Relaxed structures: HfZrTi4

In HfZrTi4, a fraction x of the Zr atoms was replaced by Ta. Every composition used one cell of 12 atoms with 2 of these sites, and the atoms and the lattice relaxed.

HfZrTi4 (Immm), relaxed in r2SCAN:
{"group": "Immm", "cell": {"a": 4.707, "b": 5.981, "c": 8.146}, "sites": [["Hf", "2a", 0, 0, 0], ["Ti", "8l", 0, 0.2507, 0.3334], ["Zr", "2d", 0, 0.5, 0]]}

HfZrTi4 (Immm), relaxed in PBEsol:
{"group": "Immm", "cell": {"a": 4.646, "b": 5.926, "c": 8.046}, "sites": [["Hf", "2a", 0, 0, 0], ["Ti", "8l", 0, 0.2506, 0.3335], ["Zr", "2d", 0, 0.5, 0]]}

HfZrTi4 (Immm), relaxed in HSE06:
{"group": "Immm", "cell": {"a": 4.706, "b": 5.969, "c": 8.155}, "sites": [["Hf", "2a", 0, 0, 0], ["Ti", "8l", 0, 0.2505, 0.3333], ["Zr", "2d", 0, 0.5, 0]]}

HfZrTi4 (Immm), relaxed in HSE12s:
{"group": "Immm", "cell": {"a": 4.711, "b": 5.97, "c": 8.164}, "sites": [["Hf", "2a", 0, 0, 0], ["Ti", "8l", 0, 0.2505, 0.3334], ["Zr", "2d", 0, 0.5, 0]]}

Hf2ZrTaTi8 (C2/m), relaxed in PBEsol:
{"group": "C2/m", "cell": {"a": 7.452, "b": 8.005, "c": 7.438, "beta": 102.92}, "sites": [["Hf", "4i", 0.2436, 0.5, 0.7471], ["Ta", "2b", 0, 0.5, 0], ["Ti", "8j", 0.1252, 0.3349, 0.3678], ["Ti", "8j", 0.1256, 0.1674, 0.8802], ["Zr", "2c", 0, 0, 0.5]]}

Hf2ZrTaTi8 (C2/m), relaxed in HSE06:
{"group": "C2/m", "cell": {"a": 7.529, "b": 8.106, "c": 7.513, "beta": 102.9}, "sites": [["Hf", "4i", 0.2433, 0.5, 0.746], ["Ta", "2b", 0, 0.5, 0], ["Ti", "8j", 0.1249, 0.3351, 0.3681], ["Ti", "8j", 0.1256, 0.1684, 0.8797], ["Zr", "2c", 0, 0, 0.5]]}

Hf2ZrTaTi8 (C2/m), relaxed in HSE12s:
{"group": "C2/m", "cell": {"a": 7.533, "b": 8.113, "c": 7.519, "beta": 102.81}, "sites": [["Hf", "4i", 0.2433, 0.5, 0.7458], ["Ta", "2b", 0, 0.5, 0], ["Ti", "8j", 0.1249, 0.3352, 0.3681], ["Ti", "8j", 0.1257, 0.1681, 0.8798], ["Zr", "2c", 0, 0, 0.5]]}

HfTaTi4 (C2/m), relaxed in r2SCAN:
{"group": "C2/m", "cell": {"a": 7.437, "b": 8.021, "c": 4.697, "beta": 129.13}, "sites": [["Hf", "2a", 0, 0, 0], ["Ta", "2d", 0, 0.5, 0.5], ["Ti", "8j", 0.247, 0.336, 0.247]]}

HfTaTi4 (C2/m), relaxed in PBEsol:
{"group": "C2/m", "cell": {"a": 7.36, "b": 7.948, "c": 4.646, "beta": 129.11}, "sites": [["Hf", "2a", 0, 0, 0], ["Ta", "2d", 0, 0.5, 0.5], ["Ti", "8j", 0.2473, 0.3354, 0.2473]]}

HfTaTi4 (C2/m), relaxed in HSE06:
{"group": "C2/m", "cell": {"a": 7.454, "b": 8.005, "c": 4.703, "beta": 129.1}, "sites": [["Hf", "2a", 0, 0, 0], ["Ta", "2d", 0, 0.5, 0.5], ["Ti", "8j", 0.2463, 0.3378, 0.2463]]}

HfTaTi4 (C2/m), relaxed in HSE12s:
{"group": "C2/m", "cell": {"a": 7.454, "b": 8.022, "c": 4.698, "beta": 129.05}, "sites": [["Hf", "2a", 0, 0, 0], ["Ta", "2d", 0, 0.5, 0.5], ["Ti", "8j", 0.2464, 0.3378, 0.2464]]}
